Relaxed structures: SnGe

In SnGe, every Sn atom was replaced by Ti, Ta or Pb. Each began in the structure of SnGe, and the atoms and the lattice relaxed within its symmetry.

SnGe (Cm), relaxed in PBEsol:
{"group": "Cm", "cell": {"a": 16.041, "b": 4.317, "c": 7.454, "beta": 117.58}, "sites": [["Ge", "2a", 0.0387, 0.5, 0.1987], ["Ge", "2a", 0.2176, 0.5, 0.378], ["Ge", "2a", 0.2689, 0, 0.589], ["Ge", "2a", 0.2864, 0.5, 0.1316], ["Sn", "2a", 0.0326, 0, 0.7069], ["Sn", "2a", 0.227, 0, 0.8987], ["Sn", "2a", 0.4552, 0, 0.8001], ["Sn", "2a", 0.4736, 0.5, 0.2971]]}

SnGe (Cm), relaxed in HSE03:
{"group": "Cm", "cell": {"a": 16.12, "b": 4.335, "c": 7.506, "beta": 117.71}, "sites": [["Ge", "2a", 0.0385, 0.5, 0.1993], ["Ge", "2a", 0.2181, 0.5, 0.379], ["Ge", "2a", 0.2703, 0, 0.5925], ["Ge", "2a", 0.2854, 0.5, 0.13], ["Sn", "2a", 0.0318, 0, 0.704], ["Sn", "2a", 0.226, 0, 0.8977], ["Sn", "2a", 0.457, 0, 0.8016], ["Sn", "2a", 0.4728, 0.5, 0.2959]]}

TiGe (Immm), unstable to distortion according to a learned potential, relaxed in PBEsol:
{"group": "Immm", "cell": {"a": 2.881, "b": 8.091, "c": 11.131}, "sites": [["Ge", "2b", 0, 0.5, 0.5], ["Ge", "2d", 0, 0.5, 0], ["Ge", "4j", 0, 0.5, 0.2411], ["Ti", "8l", 0, 0.215, 0.1315]]}

TiGe (Immm), unstable to distortion according to a learned potential, relaxed in r2SCAN:
{"group": "Immm", "cell": {"a": 2.914, "b": 8.127, "c": 11.224}, "sites": [["Ge", "2b", 0, 0.5, 0.5], ["Ge", "2d", 0, 0.5, 0], ["Ge", "4j", 0, 0.5, 0.2605], ["Ti", "8l", 0, 0.2134, 0.368]]}

TiGe (started in Immm), unstable to distortion according to a learned potential, relaxed in HSE06:
{"group": "C2/m", "cell": {"a": 13.875, "b": 2.877, "c": 8.108, "beta": 125.74}, "sites": [["Ge", "2b", 0, 0.5, 0], ["Ge", "2c", 0, 0, 0.5], ["Ge", "4i", 0.2408, 0, 0.7405], ["Ti", "4i", 0.1303, 0, 0.3452], ["Ti", "4i", 0.1309, 0, 0.916]]}

TiGe (started in Immm), unstable to distortion according to a learned potential, relaxed in HSE03:
{"group": "C2/m", "cell": {"a": 13.894, "b": 2.881, "c": 8.113, "beta": 125.72}, "sites": [["Ge", "2b", 0, 0.5, 0], ["Ge", "2c", 0, 0, 0.5], ["Ge", "4i", 0.2408, 0, 0.7406], ["Ti", "4i", 0.1304, 0, 0.3453], ["Ti", "4i", 0.1308, 0, 0.9159]]}

PbGe (Cm), unstable to distortion according to a learned potential, relaxed in PBEsol:
{"group": "Cm", "cell": {"a": 15.61, "b": 4.424, "c": 7.281, "beta": 117.66}, "sites": [["Ge", "2a", 0.1801, 0.5, 0.3337], ["Ge", "2a", 0.2327, 0, 0.5328], ["Ge", "2a", 0.3027, 0.5, 0.2013], ["Ge", "2a", 0.4991, 0, 0.0748], ["Pb", "2a", 0.0112, 0, 0.3913], ["Pb", "2a", 0.0687, 0, 0.9216], ["Pb", "2a", 0.2805, 0, 0.952], ["Pb", "2a", 0.425, 0, 0.5925]]}

PbGe (Cm), unstable to distortion according to a learned potential, relaxed in HSE06:
{"group": "Cm", "cell": {"a": 16.487, "b": 4.342, "c": 7.307, "beta": 114.74}, "sites": [["Ge", "2a", 0.1946, 0, 0.8264], ["Ge", "2a", 0.2536, 0.5, 0.4425], ["Ge", "2a", 0.2954, 0, 0.6455], ["Ge", "2a", 0.4617, 0, 0.8637], ["Pb", "2a", 0.0023, 0, 0.6412], ["Pb", "2a", 0.079, 0.5, 0.402], ["Pb", "2a", 0.2611, 0.5, 0.0726], ["Pb", "2a", 0.4523, 0.5, 0.1061]]}

PbGe (Cm), unstable to distortion according to a learned potential, relaxed in HSE03:
{"group": "Cm", "cell": {"a": 16.514, "b": 4.351, "c": 7.319, "beta": 114.71}, "sites": [["Ge", "2a", 0.1944, 0, 0.8262], ["Ge", "2a", 0.2539, 0.5, 0.4433], ["Ge", "2a", 0.2953, 0, 0.6456], ["Ge", "2a", 0.4616, 0, 0.863], ["Pb", "2a", 0.0022, 0, 0.6407], ["Pb", "2a", 0.0791, 0.5, 0.4025], ["Pb", "2a", 0.2611, 0.5, 0.0727], ["Pb", "2a", 0.4524, 0.5, 0.1059]]}

PbGe (Cm), held on the lattice of SnGe, relaxed in PBEsol:
{"group": "Cm", "cell": {"a": 16.041, "b": 4.318, "c": 7.454, "beta": 117.58}, "sites": [["Ge", "2a", 0.1942, 0, 0.7921], ["Ge", "2a", 0.2657, 0.5, 0.4589], ["Ge", "2a", 0.317, 0, 0.668], ["Ge", "2a", 0.4947, 0, 0.9186], ["Pb", "2a", 0.0792, 0.5, 0.4092], ["Pb", "2a", 0.2253, 0.5, 0.05], ["Pb", "2a", 0.4336, 0.5, 0.0889], ["Pb", "2a", 0.4904, 0.5, 0.6143]]}

PbGe (Cm), held on the lattice of SnGe, relaxed in r2SCAN:
{"group": "Cm", "cell": {"a": 16.107, "b": 4.325, "c": 7.49, "beta": 117.65}, "sites": [["Ge", "2a", 0.195, 0, 0.8159], ["Ge", "2a", 0.2551, 0.5, 0.4471], ["Ge", "2a", 0.3011, 0, 0.6531], ["Ge", "2a", 0.4757, 0, 0.8811], ["Pb", "2a", 0.0755, 0.5, 0.4059], ["Pb", "2a", 0.2529, 0.5, 0.0715], ["Pb", "2a", 0.4486, 0.5, 0.0965], ["Pb", "2a", 0.4961, 0.5, 0.6288]]}

PbGe (Cm), held on the lattice of SnGe, relaxed in HSE06:
{"group": "Cm", "cell": {"a": 16.092, "b": 4.327, "c": 7.492, "beta": 117.71}, "sites": [["Ge", "2a", 0.196, 0, 0.8148], ["Ge", "2a", 0.2565, 0.5, 0.4529], ["Ge", "2a", 0.306, 0, 0.6595], ["Ge", "2a", 0.4828, 0, 0.8932], ["Pb", "2a", 0.0739, 0.5, 0.3984], ["Pb", "2a", 0.2464, 0.5, 0.0698], ["Pb", "2a", 0.4426, 0.5, 0.0908], ["Pb", "2a", 0.4958, 0.5, 0.6207]]}

PbGe (Cm), held on the lattice of SnGe, relaxed in HSE03:
{"group": "Cm", "cell": {"a": 16.121, "b": 4.335, "c": 7.506, "beta": 117.71}, "sites": [["Ge", "2a", 0.1958, 0, 0.8131], ["Ge", "2a", 0.2572, 0.5, 0.4538], ["Ge", "2a", 0.3068, 0, 0.6602], ["Ge", "2a", 0.4836, 0, 0.8944], ["Pb", "2a", 0.0742, 0.5, 0.3993], ["Pb", "2a", 0.245, 0.5, 0.0687], ["Pb", "2a", 0.442, 0.5, 0.0903], ["Pb", "2a", 0.4954, 0.5, 0.6203]]}
